Relaxed structures: BaSbAs

In BaSbAs, every Sb atom was replaced by P, Sn or Bi. Each began in the structure of BaSbAs, and the atoms and the lattice relaxed within its symmetry.

BaSbAs (P21/m), relaxed in mBEEF (VASP):
{"group": "P2_1/m", "cell": {"a": 4.599, "b": 4.321, "c": 10.116, "beta": 101.79}, "sites": [["As", "2e", 0.4716, 0.75, 0.9351], ["Ba", "2e", 0.0918, 0.75, 0.2027], ["Sb", "2e", 0.2903, 0.25, 0.5068]]}

BaSbAs (P21/m), relaxed in r2SCAN+SOC (our DFT code):
{"group": "P2_1/m", "cell": {"a": 4.665, "b": 4.339, "c": 9.945, "beta": 101.63}, "sites": [["As", "2e", 0.4729, 0.75, 0.9329], ["Ba", "2e", 0.0876, 0.75, 0.2016], ["Sb", "2e", 0.2988, 0.25, 0.5086]]}

BaSbAs (P21/m), relaxed in HISS (our DFT code):
{"group": "P2_1/m", "cell": {"a": 4.653, "b": 4.293, "c": 9.924, "beta": 101.43}, "sites": [["As", "2e", 0.4735, 0.75, 0.9335], ["Ba", "2e", 0.0863, 0.75, 0.2021], ["Sb", "2e", 0.3025, 0.25, 0.5099]]}

BaSbAs (P21/m), relaxed in HSE06 (our DFT code):
{"group": "P2_1/m", "cell": {"a": 4.646, "b": 4.311, "c": 9.938, "beta": 101.6}, "sites": [["As", "2e", 0.4726, 0.75, 0.9329], ["Ba", "2e", 0.0878, 0.75, 0.2019], ["Sb", "2e", 0.2989, 0.25, 0.5094]]}

BaSbAs (P21/m), relaxed in LDA (SIESTA):
{"group": "P2_1/m", "cell": {"a": 4.552, "b": 4.292, "c": 9.643, "beta": 102.07}, "sites": [["As", "2e", 0.4698, 0.75, 0.9281], ["Ba", "2e", 0.0901, 0.75, 0.2014], ["Sb", "2e", 0.289, 0.25, 0.5108]]}

BaPAs (P21/m), relaxed in PBEsol (our DFT code):
{"group": "P2_1/m", "cell": {"a": 4.967, "b": 3.796, "c": 8.359, "beta": 97.11}, "sites": [["As", "2e", 0.4562, 0.75, 0.9021], ["Ba", "2e", 0.0783, 0.75, 0.2361], ["P", "2e", 0.3835, 0.25, 0.5285]]}

BaPAs (P21/m), relaxed in r2SCAN+SOC (our DFT code):
{"group": "P2_1/m", "cell": {"a": 4.953, "b": 3.791, "c": 8.923, "beta": 95.61}, "sites": [["As", "2e", 0.4416, 0.75, 0.9119], ["Ba", "2e", 0.096, 0.75, 0.2409], ["P", "2e", 0.3776, 0.25, 0.524]]}

BaPAs (P21/m), relaxed in HISS (our DFT code):
{"group": "P2_1/m", "cell": {"a": 4.925, "b": 3.691, "c": 9.065, "beta": 95.0}, "sites": [["As", "2e", 0.4295, 0.75, 0.9159], ["Ba", "2e", 0.1104, 0.75, 0.2422], ["P", "2e", 0.3696, 0.25, 0.5223]]}

BaPAs (P21/m), relaxed in HSE06 (our DFT code):
{"group": "P2_1/m", "cell": {"a": 4.956, "b": 3.728, "c": 8.961, "beta": 95.3}, "sites": [["As", "2e", 0.4329, 0.75, 0.9131], ["Ba", "2e", 0.1068, 0.75, 0.2409], ["P", "2e", 0.3718, 0.25, 0.5238]]}

BaPAs (P21/m), relaxed in LDA (SIESTA) (doubtful: it relaxed to a cell whose proportions differ from the given one's by over 8%):
{"group": "P2_1/m", "cell": {"a": 4.943, "b": 3.823, "c": 8.271, "beta": 97.33}, "sites": [["As", "2e", 0.4584, 0.75, 0.8992], ["Ba", "2e", 0.0746, 0.75, 0.2358], ["P", "2e", 0.3835, 0.25, 0.529]]}

BaSnAs (started in P21/m), relaxed in PBEsol (our DFT code) (doubtful: it relaxed to a cell whose proportions differ from the given one's by over 8%):
{"group": "Cmcm", "cell": {"a": 4.413, "b": 20.053, "c": 4.257}, "sites": [["As", "4c", 0, 0.4671, 0.75], ["Ba", "4c", 0, 0.0978, 0.75], ["Sn", "4c", 0, 0.2551, 0.25]]}

BaSnAs (P21/m), relaxed in r2SCAN+SOC (our DFT code) (doubtful: the k-mesh, or the interpolation on it, may be too coarse):
{"group": "P2_1/m", "cell": {"a": 4.45, "b": 4.312, "c": 10.49, "beta": 102.23}, "sites": [["As", "2e", 0.4684, 0.75, 0.9367], ["Ba", "2e", 0.0982, 0.75, 0.1965], ["Sn", "2e", 0.2529, 0.25, 0.5058]]}

BaSnAs (P21/m), relaxed in HISS (our DFT code) (doubtful: the k-mesh, or the interpolation on it, may be too coarse):
{"group": "P2_1/m", "cell": {"a": 4.44, "b": 4.271, "c": 10.505, "beta": 102.18}, "sites": [["As", "2e", 0.4686, 0.75, 0.9371], ["Ba", "2e", 0.0975, 0.75, 0.1951], ["Sn", "2e", 0.2545, 0.25, 0.5089]]}

BaSnAs (P21/m), relaxed in HSE06 (our DFT code) (doubtful: the k-mesh, or the interpolation on it, may be too coarse):
{"group": "P2_1/m", "cell": {"a": 4.456, "b": 4.287, "c": 10.486, "beta": 102.28}, "sites": [["As", "2e", 0.4682, 0.75, 0.9364], ["Ba", "2e", 0.0978, 0.75, 0.1955], ["Sn", "2e", 0.2549, 0.25, 0.5098]]}

BaSnAs (P21/m), relaxed in LDA (SIESTA) (doubtful: the k-mesh, or the interpolation on it, may be too coarse):
{"group": "P2_1/m", "cell": {"a": 4.395, "b": 4.261, "c": 10.118, "beta": 102.54}, "sites": [["As", "2e", 0.4657, 0.75, 0.9314], ["Ba", "2e", 0.0981, 0.75, 0.1962], ["Sn", "2e", 0.2557, 0.25, 0.5114]]}

BaBiAs (P21/m), relaxed in PBEsol (our DFT code) (doubtful: the k-mesh, or the interpolation on it, may be too coarse):
{"group": "P2_1/m", "cell": {"a": 4.659, "b": 4.334, "c": 9.875, "beta": 102.9}, "sites": [["As", "2e", 0.4672, 0.75, 0.9309], ["Ba", "2e", 0.0926, 0.75, 0.1936], ["Bi", "2e", 0.275, 0.25, 0.5166]]}

BaBiAs (P21/m), relaxed in mBEEF (VASP) (doubtful: the k-mesh, or the interpolation on it, may be too coarse):
{"group": "P2_1/m", "cell": {"a": 4.658, "b": 4.405, "c": 10.24, "beta": 102.59}, "sites": [["As", "2e", 0.4694, 0.75, 0.9358], ["Ba", "2e", 0.0937, 0.75, 0.1945], ["Bi", "2e", 0.2745, 0.25, 0.5073]]}

BaBiAs (P21/m), relaxed in r2SCAN+SOC (our DFT code) (doubtful: the k-mesh, or the interpolation on it, may be too coarse):
{"group": "P2_1/m", "cell": {"a": 4.727, "b": 4.442, "c": 10.029, "beta": 102.87}, "sites": [["As", "2e", 0.4687, 0.75, 0.9333], ["Ba", "2e", 0.0925, 0.75, 0.1934], ["Bi", "2e", 0.2769, 0.25, 0.5063]]}

BaBiAs (P21/m), relaxed in HISS (our DFT code) (doubtful: the k-mesh, or the interpolation on it, may be too coarse):
{"group": "P2_1/m", "cell": {"a": 4.706, "b": 4.36, "c": 10.067, "beta": 102.42}, "sites": [["As", "2e", 0.4699, 0.75, 0.9342], ["Ba", "2e", 0.0908, 0.75, 0.1953], ["Bi", "2e", 0.285, 0.25, 0.5116]]}

BaBiAs (P21/m), relaxed in HSE06 (our DFT code) (doubtful: the k-mesh, or the interpolation on it, may be too coarse):
{"group": "P2_1/m", "cell": {"a": 4.71, "b": 4.376, "c": 10.072, "beta": 102.54}, "sites": [["As", "2e", 0.4692, 0.75, 0.9335], ["Ba", "2e", 0.0914, 0.75, 0.1948], ["Bi", "2e", 0.2827, 0.25, 0.5125]]}

BaBiAs (P21/m), relaxed in LDA (SIESTA) (doubtful: the k-mesh, or the interpolation on it, may be too coarse):
{"group": "P2_1/m", "cell": {"a": 4.633, "b": 4.344, "c": 9.742, "beta": 103.03}, "sites": [["As", "2e", 0.4658, 0.75, 0.928], ["Ba", "2e", 0.0927, 0.75, 0.1937], ["Bi", "2e", 0.2735, 0.25, 0.5167]]}

BaBiAs (P21/m), held on the lattice of BaSbAs, relaxed in r2SCAN (our DFT code):
{"group": "P2_1/m", "cell": {"a": 4.666, "b": 4.336, "c": 9.954, "beta": 101.61}, "sites": [["As", "2e", 0.4694, 0.75, 0.9325], ["Ba", "2e", 0.09, 0.75, 0.1955], ["Bi", "2e", 0.2802, 0.25, 0.5152]]}

BaBiAs (P21/m), held on the lattice of BaSbAs, relaxed in PBEsol (our DFT code):
{"group": "P2_1/m", "cell": {"a": 4.563, "b": 4.281, "c": 9.78, "beta": 101.97}, "sites": [["As", "2e", 0.4671, 0.75, 0.9302], ["Ba", "2e", 0.0923, 0.75, 0.1944], ["Bi", "2e", 0.2714, 0.25, 0.518]]}

BaBiAs (P21/m), held on the lattice of BaSbAs, relaxed in r2SCAN+SOC (our DFT code):
{"group": "P2_1/m", "cell": {"a": 4.665, "b": 4.339, "c": 9.945, "beta": 101.63}, "sites": [["As", "2e", 0.4692, 0.75, 0.9324], ["Ba", "2e", 0.0903, 0.75, 0.1949], ["Bi", "2e", 0.2732, 0.25, 0.5088]]}

BaBiAs (P21/m), held on the lattice of BaSbAs, relaxed in HISS (our DFT code):
{"group": "P2_1/m", "cell": {"a": 4.651, "b": 4.294, "c": 9.925, "beta": 101.43}, "sites": [["As", "2e", 0.4699, 0.75, 0.9331], ["Ba", "2e", 0.0894, 0.75, 0.1959], ["Bi", "2e", 0.2828, 0.25, 0.5149]]}

BaBiAs (P21/m), held on the lattice of BaSbAs, relaxed in HSE06 (our DFT code):
{"group": "P2_1/m", "cell": {"a": 4.646, "b": 4.311, "c": 9.937, "beta": 101.6}, "sites": [["As", "2e", 0.4691, 0.75, 0.9324], ["Ba", "2e", 0.0903, 0.75, 0.1954], ["Bi", "2e", 0.2799, 0.25, 0.5156]]}

BaBiAs (P21/m), held on the lattice of BaSbAs, relaxed in LDA (SIESTA):
{"group": "P2_1/m", "cell": {"a": 4.552, "b": 4.291, "c": 9.643, "beta": 102.07}, "sites": [["As", "2e", 0.4656, 0.75, 0.9273], ["Ba", "2e", 0.0923, 0.75, 0.1943], ["Bi", "2e", 0.2711, 0.25, 0.518]]}
